Crystal record: Ni5Au (P4/mmm)

Ni5Au was modelled from Pd5Ag (P4/mmm) by replacing Pd by Ni, then replacing Ag by Au.

Our DFT code relaxed the cell in r2SCAN, with our DFT code's soft PAW datasets, plane waves to 500 eV, Gaussian smearing of 0.1 eV. That geometry also served for rVV10+SOC (VASP). A copy was also relaxed with PBEsol (our DFT code).

Computing times, on virtual CPUs of a shared AMD EPYC server
Method | k-points | One run
r2SCAN (our DFT code) | 15×15×4 | 1.7 min on 1 CPU
PBEsol (our DFT code) | 15×15×4 | 61 s on 1 CPU
rVV10+SOC (VASP) | 15×15×4 | not given
r2SCAN (our DFT code, second run) | 15×15×4 | 90 s on 1 CPU
OFR2 (VASP) | 15×15×4 | not given
HSE12s (our DFT code) | 12×12×3 | 60 s on 8 CPUs
PBEsol+DMFT (w2dynamics) | 20×20×6 | not given
One run is the wall time to compute the 6-atom cell from scratch, at fixed geometry with those k-points, plus any analysis of its bands, orbitals and charges, which differs between methods. DMFT's k-points and times are for primitive cells, which can have fewer atoms, and one run covers its bands and all the iterations of its loop.

r2SCAN tends to overstate a metal's moments. The density of states is a broadened average over interpolated bands, and can be 20% or more from the value at the Fermi level itself. Bulk Ni5Au was computed with parallel spins. At its relaxed geometry under PBEsol, the lower of two antiparallel starts ends within 15 meV per magnetic atom, so the true order is left open.

The crystal is tetragonal, P4/mmm (No. 123), with a = 2.611 Å, c = 10.377 Å. Its sites are Ni 1a (0, 0, 0), 2g (0, 0, 0.3069), 2h (1/2, 1/2, 0.1555); Au 1d (1/2, 1/2, 1/2).

Property | r2SCAN | PBEsol | rVV10+SOC
Formation energy (eV/atom) | 0.104 | 0.091 | n/a
Spin moment per atom (μB) | 0.58 | 0.47 | 0.46
Volume per atom (Å³) | 11.79 | 11.59 | n/a
Bulk modulus (GPa) | n/a | 214 | n/a
Density of states at E_F (states/eV per atom) | 1.20 | 1.59 | 1.53
Shear modulus (GPa) | n/a | 79 | n/a

It has no band gap in r2SCAN, and the states at the Fermi level are mainly Ni d. BLYP in the program VASP disagrees on the volume per atom, giving 12.90 Å³. The force field EAM disagrees on the shear modulus, giving 55 GPa. The hybrid HSE06 in our DFT code has no result, as it relaxes the parent to another structure. Dynamical mean-field theory (PBEsol+DMFT in w2dynamics; U = 8.5 eV and J = 0.93 eV on Ni d) describes the paramagnet at 600 K. Such results depend on U and J. The paramagnet is a Fermi liquid. It has a mass enhancement of 2.5 and no large unscreened d moment.

At 0 K, r2SCAN finds no imaginary vibration at the zone centre. In r2SCAN it is unstable against its elements.